Relaxed structures: HfCrAlC

In HfCrAlC, one Al atom in 8 (next to 6 Al and 6 Cr) was replaced by Zn, Sn or Pb. All runs used one cell of 32 atoms, in which the atoms and the lattice relaxed.

HfCrAlC (P-6m2), spin-polarized, relaxed in r2SCAN:
{"group": "P-6m2", "cell": {"a": 3.107, "c": 13.589}, "sites": [["Al", "1d", "1/3", "2/3", 0.5], ["Al", "1e", "2/3", "1/3", 0], ["C", "2g", 0, 0, 0.2742], ["Cr", "2i", "2/3", "1/3", 0.3435], ["Hf", "2h", "1/3", "2/3", 0.1746]]}

HfCrAlC (P-6m2), spin-polarized, relaxed in PBEsol:
{"group": "P-6m2", "cell": {"a": 3.05, "c": 13.515}, "sites": [["Al", "1d", "1/3", "2/3", 0.5], ["Al", "1e", "2/3", "1/3", 0], ["C", "2g", 0, 0, 0.2773], ["Cr", "2i", "2/3", "1/3", 0.3468], ["Hf", "2h", "1/3", "2/3", 0.1761]]}

Zn substituting for Al (next to 6 Al and 6 Cr) in HfCrAlC (P-6m2), 1 in 8, spin-polarized, relaxed in r2SCAN:
{"group": "P-6m2", "cell": {"a": 6.219, "c": 13.601}, "sites": [["Al", "1e", "2/3", "1/3", 0], ["Al", "3j", 0.1663, 0.3325, 0], ["Al", "3k", 0.5004, 0.0008, 0.5], ["C", "2h", "1/3", "2/3", 0.2732], ["C", "6n", 0.3334, 0.1667, 0.2745], ["Cr", "2i", "2/3", "1/3", 0.3431], ["Cr", "6n", 0.1678, 0.3356, 0.343], ["Hf", "2g", 0, 0, 0.1753], ["Hf", "6n", 0.5002, 0.0005, 0.1746], ["Zn", "1b", 0, 0, 0.5]]}

Zn substituting for Al (next to 6 Al and 6 Cr) in HfCrAlC (P-6m2), 1 in 8, spin-polarized, relaxed in PBEsol:
{"group": "P-6m2", "cell": {"a": 6.09, "c": 13.487}, "sites": [["Al", "1e", "2/3", "1/3", 0], ["Al", "3j", 0.1661, 0.3322, 0], ["Al", "3k", 0.5009, 0.0019, 0.5], ["C", "2h", "1/3", "2/3", 0.2774], ["C", "6n", 0.3333, 0.1667, 0.2784], ["Cr", "2i", "2/3", "1/3", 0.3474], ["Cr", "6n", 0.1681, 0.3362, 0.3478], ["Hf", "2g", 0, 0, 0.1774], ["Hf", "6n", 0.5002, 0.0003, 0.1764], ["Zn", "1b", 0, 0, 0.5]]}

Sn substituting for Al (next to 6 Al and 6 Cr) in HfCrAlC (P-6m2), 1 in 8, spin-polarized, relaxed in r2SCAN:
{"group": "P-6m2", "cell": {"a": 6.249, "c": 13.613}, "sites": [["Al", "1e", "2/3", "1/3", 0], ["Al", "3j", 0.1662, 0.3323, 0], ["Al", "3k", 0.0001, 0.5, 0.5], ["C", "2h", "1/3", "2/3", 0.2719], ["C", "6n", 0.334, 0.167, 0.2729], ["Cr", "2i", "2/3", "1/3", 0.3418], ["Cr", "6n", 0.1688, 0.3376, 0.3412], ["Hf", "2g", 0, 0, 0.1746], ["Hf", "6n", 0.5003, 0.0005, 0.1734], ["Sn", "1b", 0, 0, 0.5]]}

Sn substituting for Al (next to 6 Al and 6 Cr) in HfCrAlC (P-6m2), 1 in 8, spin-polarized, relaxed in PBEsol:
{"group": "P-6m2", "cell": {"a": 6.147, "c": 13.519}, "sites": [["Al", "1e", "2/3", "1/3", 0], ["Al", "3j", 0.1665, 0.3329, 0], ["Al", "3k", 0.5001, 0.0002, 0.5], ["C", "2h", "1/3", "2/3", 0.2751], ["C", "6n", 0.334, 0.167, 0.2759], ["Cr", "2i", "2/3", "1/3", 0.3448], ["Cr", "6n", 0.1684, 0.3368, 0.3441], ["Hf", "2g", 0, 0, 0.1759], ["Hf", "6n", 0.5002, 0.0004, 0.1751], ["Sn", "1b", 0, 0, 0.5]]}

Pb substituting for Al (next to 6 Al and 6 Cr) in HfCrAlC (P-6m2), 1 in 8, spin-polarized, relaxed in r2SCAN:
{"group": "P-6m2", "cell": {"a": 6.267, "c": 13.637}, "sites": [["Al", "1e", "2/3", "1/3", 0], ["Al", "3j", 0.1657, 0.3313, 0], ["Al", "3k", 0.0028, 0.5014, 0.5], ["C", "2h", "1/3", "2/3", 0.27], ["C", "6n", 0.3341, 0.1671, 0.2723], ["Cr", "2i", "2/3", "1/3", 0.3413], ["Cr", "6n", 0.1701, 0.3403, 0.3395], ["Hf", "2g", 0, 0, 0.1745], ["Hf", "6n", 0.5006, 0.0011, 0.1728], ["Pb", "1b", 0, 0, 0.5]]}

Pb substituting for Al (next to 6 Al and 6 Cr) in HfCrAlC (P-6m2), 1 in 8, spin-polarized, relaxed in PBEsol:
{"group": "P-6m2", "cell": {"a": 6.166, "c": 13.535}, "sites": [["Al", "1e", "2/3", "1/3", 0], ["Al", "3j", 0.1662, 0.3323, 0], ["Al", "3k", 0.0015, 0.5007, 0.5], ["C", "2h", "1/3", "2/3", 0.2733], ["C", "6n", 0.3343, 0.1671, 0.2753], ["Cr", "2i", "2/3", "1/3", 0.3441], ["Cr", "6n", 0.1697, 0.3394, 0.3423], ["Hf", "2g", 0, 0, 0.176], ["Hf", "6n", 0.5005, 0.0009, 0.1745], ["Pb", "1b", 0, 0, 0.5]]}
